Monoclinic Pb3SiSn4 from first principles

Pb3SiSn4 was derived from SiSn (Cm; itself made from Si by substitution) by replacing 75% of the Si by Pb in an ordered pattern.

Structure relaxed by PBEsol in the program VASP. Relaxed separately: the machine-learned potential PET-OMat-S.

Computing times, on virtual CPUs of a shared server
Method | k-points | One run
PBEsol (VASP) | 9×9×5 | 3.4 min on 16 CPUs
PET-OMat-S | n/a | under 1 s on 1 CPU
One run is the wall time to compute the 8-atom cell from scratch, at fixed geometry with those k-points, plus any analysis of its bands, orbitals and charges, which differs between methods.

The density of states is a broadened average over interpolated bands, and can be 20% or more from the value at the Fermi level itself.

The crystal is monoclinic (Cm). Its primitive cell in JSON:
{"lattice_angstrom": [[-6.6922, -4.4295, -0.0253], [-8.0254, -0.0027, -0.0253], [1.3352, 0.4021, -7.885]], "species": ["Si", "Pb", "Pb", "Pb", "Sn", "Sn", "Sn", "Sn"], "fractional": [[0.3146, 0.3146, 0.4335], [0.8695, 0.8695, 0.607], [0.6224, 0.6224, 0.8773], [0.1376, 0.1376, 0.3743], [0.8139, 0.8139, 0.9434], [0.3715, 0.3715, 0.1416], [0.0616, 0.0616, 0.6787], [0.559, 0.559, 0.1941]]}

Property | PBEsol | PET-OMat-S
Formation energy (eV/atom) | 0.217 | 0.204
Volume per atom (Å³) | 35.04 | 36.96
Bulk modulus (GPa) | n/a | 32
Density of states within 0.4 eV of E_F (states/eV per atom) | 0.19 | n/a

It has no band gap in PBEsol, and the states at the Fermi level are mainly Sn p and Pb p.

At 0 K, PET-OMat-S finds no imaginary vibration in a supercell of 64 atoms. In PBEsol it is unstable against its elements.